Relaxed structures: C6Al2Cl10N2S4

Hydrostatic pressure was applied to C6Al2Cl10N2S4. The atoms and the lattice relaxed at each pressure.

C6Al2Cl10N2S4 (P-1), relaxed in r2SCAN+D3(BJ):
{"group": "P-1", "cell": {"a": 6.999, "b": 7.17, "c": 11.402, "alpha": 105.93, "beta": 101.91, "gamma": 99.04}, "sites": [["Al", "2i", 0.2996, 0.7955, 0.1898], ["C", "2i", 0.0154, 0.6166, 0.6229], ["C", "2i", 0.1546, 0.3975, 0.4695], ["C", "2i", 0.1706, 0.5152, 0.5942], ["Cl", "2i", 0.0612, 0.7924, 0.2807], ["Cl", "2i", 0.2581, 0.9725, 0.0637], ["Cl", "2i", 0.2876, 0.4972, 0.0786], ["Cl", "2i", 0.334, 0.276, 0.4341], ["Cl", "2i", 0.4159, 0.0609, 0.6773], ["N", "2i", 0.3265, 0.5359, 0.691], ["S", "2i", 0.0569, 0.7508, 0.779], ["S", "2i", 0.3209, 0.6664, 0.8245]]}

C6Al2Cl10N2S4 (P-1), relaxed in rVV10:
{"group": "P-1", "cell": {"a": 6.938, "b": 7.133, "c": 11.425, "alpha": 105.73, "beta": 102.14, "gamma": 98.51}, "sites": [["Al", "2i", 0.2995, 0.7956, 0.1895], ["C", "2i", 0.0147, 0.6173, 0.6232], ["C", "2i", 0.1573, 0.3967, 0.4701], ["C", "2i", 0.173, 0.5149, 0.5951], ["Cl", "2i", 0.0572, 0.7955, 0.2806], ["Cl", "2i", 0.2594, 0.9782, 0.0634], ["Cl", "2i", 0.2829, 0.4938, 0.0747], ["Cl", "2i", 0.341, 0.273, 0.4349], ["Cl", "2i", 0.4106, 0.0643, 0.6774], ["N", "2i", 0.332, 0.5347, 0.6922], ["S", "2i", 0.0546, 0.7532, 0.7799], ["S", "2i", 0.3262, 0.6661, 0.827]]}

C6Al2Cl10N2S4 (P-1), relaxed in HSE06+D3(BJ):
{"group": "P-1", "cell": {"a": 6.989, "b": 7.161, "c": 11.351, "alpha": 105.88, "beta": 102.03, "gamma": 99.06}, "sites": [["Al", "2i", 0.2993, 0.7937, 0.1881], ["C", "2i", 0.0153, 0.6165, 0.6228], ["C", "2i", 0.1546, 0.3975, 0.47], ["C", "2i", 0.1699, 0.5154, 0.5946], ["Cl", "2i", 0.0616, 0.792, 0.2795], ["Cl", "2i", 0.2581, 0.9712, 0.0618], ["Cl", "2i", 0.2864, 0.4959, 0.0766], ["Cl", "2i", 0.3333, 0.2759, 0.4351], ["Cl", "2i", 0.4158, 0.0625, 0.6787], ["N", "2i", 0.3257, 0.5374, 0.6922], ["S", "2i", 0.0576, 0.7505, 0.7791], ["S", "2i", 0.3197, 0.6679, 0.8249]]}

C6Al2Cl10N2S4 (P-1), at 0.5 GPa, relaxed in r2SCAN+D3(BJ):
{"group": "P-1", "cell": {"a": 6.883, "b": 7.088, "c": 11.35, "alpha": 106.35, "beta": 102.22, "gamma": 98.66}, "sites": [["Al", "2i", 0.3015, "19/24", 0.1905], ["C", "2i", 0.0152, 0.6188, 0.6236], ["C", "2i", 0.1578, 0.3961, 0.4699], ["C", "2i", 0.1735, 0.5161, 0.5955], ["Cl", "2i", 0.0646, 0.7904, 0.2851], ["Cl", "2i", 0.2564, 0.9735, 0.0663], ["Cl", "2i", 0.2824, 0.4899, 0.0736], ["Cl", "2i", 0.3408, 0.2732, 0.4346], ["Cl", "2i", 0.4062, 0.0651, 0.6783], ["N", "2i", 0.3319, 0.5373, 0.6935], ["S", "2i", 0.0561, 0.7547, 0.7808], ["S", "2i", 0.3247, 0.6693, 0.8279]]}

C6Al2Cl10N2S4 (P-1), at 0.5 GPa, relaxed in rVV10:
{"group": "P-1", "cell": {"a": 6.843, "b": 7.067, "c": 11.376, "alpha": 106.2, "beta": 102.45, "gamma": 98.16}, "sites": [["Al", "2i", 0.3026, 0.7911, 0.1907], ["C", "2i", 0.0146, 0.6198, 0.6239], ["C", "2i", 0.1599, 0.3953, 0.4706], ["C", "2i", 0.1756, 0.5161, 0.5963], ["Cl", "2i", 0.0637, 0.7923, 0.2865], ["Cl", "2i", 0.2573, 0.9778, 0.0664], ["Cl", "2i", 0.2784, 0.4866, 0.0699], ["Cl", "2i", 0.347, 0.2705, 0.4357], ["Cl", "2i", 0.4001, 0.068, 0.6783], ["N", "2i", 0.3367, 0.5367, 0.6947], ["S", "2i", 0.0537, 0.7575, 0.7817], ["S", "2i", 0.3294, 0.6699, 0.8304]]}

C6Al2Cl10N2S4 (P-1), at 0.5 GPa, relaxed in HSE06+D3(BJ):
{"group": "P-1", "cell": {"a": 6.866, "b": 7.079, "c": 11.303, "alpha": 106.32, "beta": 102.28, "gamma": 98.77}, "sites": [["Al", "2i", 0.3007, 0.7907, 0.1889], ["C", "2i", 0.0151, 0.6184, 0.6236], ["C", "2i", 0.1577, 0.396, 0.4703], ["C", "2i", 0.173, 0.5159, 0.5957], ["Cl", "2i", 0.0625, 0.79, 0.2826], ["Cl", "2i", 0.257, 0.9727, 0.0644], ["Cl", "2i", 0.2822, 0.4895, 0.0723], ["Cl", "2i", 0.3399, 0.2728, 0.4353], ["Cl", "2i", 0.4071, 0.0652, 0.6789], ["N", "2i", 0.3312, 0.5383, 0.6945], ["S", "2i", 0.0569, 0.754, 0.781], ["S", "2i", 0.3236, 0.6702, 0.8282]]}

C6Al2Cl10N2S4 (P-1), at 1 GPa, relaxed in r2SCAN+D3(BJ):
{"group": "P-1", "cell": {"a": 6.791, "b": 7.023, "c": 11.317, "alpha": 106.78, "beta": 102.61, "gamma": 98.3}, "sites": [["Al", "2i", 0.304, 0.7871, 0.1909], ["C", "2i", 0.0152, 0.6211, 0.6242], ["C", "2i", 0.1604, 0.3947, 0.4706], ["C", "2i", 0.1761, 0.517, 0.5967], ["Cl", "2i", 0.0701, 0.787, 0.2892], ["Cl", "2i", 0.2545, 0.9731, 0.0687], ["Cl", "2i", 0.2778, 0.4827, 0.0685], ["Cl", "2i", 0.3466, 0.2705, 0.4357], ["Cl", "2i", 0.3968, 0.0689, 0.6796], ["N", "2i", 0.3366, 0.5391, 0.6961], ["S", "2i", 0.0554, 0.7587, 0.7823], ["S", "2i", 0.328, 0.6726, 0.8311]]}

C6Al2Cl10N2S4 (P-1), at 1 GPa, relaxed in rVV10:
{"group": "P-1", "cell": {"a": 6.765, "b": 7.008, "c": 11.347, "alpha": 106.63, "beta": 102.8, "gamma": 97.87}, "sites": [["Al", "2i", 0.3054, 0.7865, 0.1914], ["C", "2i", 0.0146, 0.622, 0.6244], ["C", "2i", 0.1621, 0.394, 0.4711], ["C", "2i", 0.1778, 0.5171, 0.5974], ["Cl", "2i", 0.0697, 0.7884, 0.2907], ["Cl", "2i", 0.2556, 0.9767, 0.0689], ["Cl", "2i", 0.2747, 0.4798, 0.0654], ["Cl", "2i", 0.352, 0.2682, 0.4366], ["Cl", "2i", 0.3912, 0.0708, 0.6793], ["N", "2i", 0.3406, 0.5384, 0.697], ["S", "2i", 0.053, 0.7612, 0.783], ["S", "2i", 0.3319, 0.6729, 0.8333]]}

C6Al2Cl10N2S4 (P-1), at 1 GPa, relaxed in HSE06+D3(BJ):
{"group": "P-1", "cell": {"a": 6.765, "b": 7.016, "c": 11.276, "alpha": 106.89, "beta": 102.73, "gamma": 98.35}, "sites": [["Al", "2i", 0.3042, 0.7861, 0.1896], ["C", "2i", 0.0148, 0.6207, 0.6242], ["C", "2i", 0.1607, 0.3946, 0.471], ["C", "2i", 0.1756, 0.517, 0.5971], ["Cl", "2i", 0.0696, 0.7864, 0.2876], ["Cl", "2i", 0.255, 0.9722, 0.0674], ["Cl", "2i", 0.278, 0.482, 0.0669], ["Cl", "2i", 0.3464, 0.27, 0.4366], ["Cl", "2i", 0.3959, 0.0687, 0.6801], ["N", "2i", 0.3361, 0.5402, 0.6974], ["S", "2i", 0.0559, 0.7582, 0.7827], ["S", "2i", 0.327, 0.6738, 0.8318]]}

C6Al2Cl10N2S4 (P-1), at 1.5 GPa, relaxed in r2SCAN+D3(BJ):
{"group": "P-1", "cell": {"a": 6.72, "b": 6.964, "c": 11.282, "alpha": 107.1, "beta": 102.96, "gamma": 97.95}, "sites": [["Al", "2i", 0.3067, 0.7827, 0.1911], ["C", "2i", 0.0152, 0.6233, 0.6245], ["C", "2i", 0.1626, 0.3934, 0.4712], ["C", "2i", 0.1784, 0.5181, 0.5977], ["Cl", "2i", 0.0767, 0.7836, 0.2934], ["Cl", "2i", 0.2528, 0.9723, 0.0705], ["Cl", "2i", 0.2741, 0.4761, 0.064], ["Cl", "2i", 0.3516, 0.2682, 0.4367], ["Cl", "2i", 0.3884, 0.0726, 0.6812], ["N", "2i", 0.3406, 0.5409, 0.6983], ["S", "2i", 0.0548, 0.7622, 0.7834], ["S", "2i", 0.3306, 0.6758, 0.8338]]}

C6Al2Cl10N2S4 (P-1), at 1.5 GPa, relaxed in rVV10:
{"group": "P-1", "cell": {"a": 6.7, "b": 6.958, "c": 11.317, "alpha": 106.95, "beta": 103.1, "gamma": 97.65}, "sites": [["Al", "2i", 0.3076, 0.7822, 0.1917], ["C", "2i", 0.0148, 0.6241, 0.6247], ["C", "2i", 0.1639, 0.3927, 0.4717], ["C", "2i", 0.1799, 0.5181, 0.5984], ["Cl", "2i", 0.0751, 0.7848, 0.2943], ["Cl", "2i", 0.254, 0.9754, 0.0707], ["Cl", "2i", 0.2711, 0.4737, 0.0613], ["Cl", "2i", 0.3561, 0.2659, 0.4376], ["Cl", "2i", 0.3841, 0.0734, 0.6803], ["N", "2i", 0.3443, 0.5403, 0.6991], ["S", "2i", 0.0528, 0.7648, 0.7841], ["S", "2i", 0.3345, 0.6763, 0.8359]]}

C6Al2Cl10N2S4 (P-1), at 1.5 GPa, relaxed in HSE06+D3(BJ):
{"group": "P-1", "cell": {"a": 6.694, "b": 6.952, "c": 11.232, "alpha": 107.17, "beta": 103.02, "gamma": 97.96}, "sites": [["Al", "2i", 0.3069, 0.7818, 0.1899], ["C", "2i", 0.0147, 0.6228, 0.6246], ["C", "2i", 0.163, 0.3933, 0.4715], ["C", "2i", 0.1778, 0.5179, 0.5981], ["Cl", "2i", 0.0762, 0.7833, 0.292], ["Cl", "2i", 0.2534, 0.9719, 0.0692], ["Cl", "2i", 0.2743, 0.4755, 0.0624], ["Cl", "2i", 0.3516, 0.2677, 0.4374], ["Cl", "2i", 0.3877, 0.0725, 0.6819], ["N", "2i", 0.34, 0.5419, 0.6995], ["S", "2i", 0.0552, 0.7618, 0.784], ["S", "2i", 0.3296, 0.6769, 0.8344]]}

C6Al2Cl10N2S4 (P-1), at 2 GPa, relaxed in r2SCAN+D3(BJ):
{"group": "P-1", "cell": {"a": 6.654, "b": 6.917, "c": 11.191, "alpha": 103.66, "beta": 106.22, "gamma": 97.67}, "sites": [["Al", "2i", 0.1182, 0.587, 0.8087], ["C", "2i", 0.3074, 0.0797, 0.4718], ["C", "2i", 0.3904, 0.0003, 0.3751], ["C", "2i", 0.4184, 0.0798, 0.5989], ["Cl", "2i", 0.082, 0.1719, 0.4378], ["Cl", "2i", 0.1787, 0.8986, 0.9275], ["Cl", "2i", 0.2111, 0.4105, 0.9406], ["Cl", "2i", 0.2136, 0.5172, 0.2968], ["Cl", "2i", 0.3019, 0.6071, 0.6823], ["N", "2i", 0.356, 0.1578, 0.7005], ["S", "2i", 0.2698, 0.9809, 0.2154], ["S", "2i", 0.4968, 0.8423, 0.1634]]}

C6Al2Cl10N2S4 (P-1), at 2 GPa, relaxed in rVV10:
{"group": "P-1", "cell": {"a": 6.651, "b": 6.914, "c": 11.255, "alpha": 104.11, "beta": 106.31, "gamma": 97.43}, "sites": [["Al", "2i", 0.1174, 0.5865, 0.8071], ["C", "2i", 0.3067, 0.0802, 0.472], ["C", "2i", 0.3899, 0.0006, 0.3748], ["C", "2i", 0.4177, 0.0804, 0.5993], ["Cl", "2i", 0.0785, 0.1736, 0.4381], ["Cl", "2i", 0.1805, 0.9026, 0.9277], ["Cl", "2i", 0.2092, 0.4109, 0.9412], ["Cl", "2i", 0.2176, 0.5159, 0.2989], ["Cl", "2i", 0.3033, 0.606, 0.6807], ["N", "2i", 0.3535, 0.1594, 0.7009], ["S", "2i", 0.2675, 0.982, 0.2146], ["S", "2i", 0.4982, 0.8401, 0.1617]]}

C6Al2Cl10N2S4 (P-1), at 2 GPa, relaxed in HSE06+D3(BJ):
{"group": "P-1", "cell": {"a": 6.619, "b": 6.906, "c": 11.116, "alpha": 103.6, "beta": 106.02, "gamma": 97.68}, "sites": [["Al", "2i", 0.1203, 0.5869, 0.81], ["C", "2i", 0.3073, 0.0806, 0.4725], ["C", "2i", 0.3897, 0, 0.375], ["C", "2i", 0.4195, 0.0806, 0.5995], ["Cl", "2i", 0.0828, 0.1743, 0.4394], ["Cl", "2i", 0.18, 0.8986, 0.9285], ["Cl", "2i", 0.2116, 0.5171, 0.2955], ["Cl", "2i", 0.2136, 0.4112, 0.9426], ["Cl", "2i", 0.305, 0.6083, 0.6831], ["N", "2i", 0.3581, 0.1584, 0.7022], ["S", "2i", 0.2695, 0.9802, 0.215], ["S", "2i", 0.4949, 0.8428, 0.1625]]}
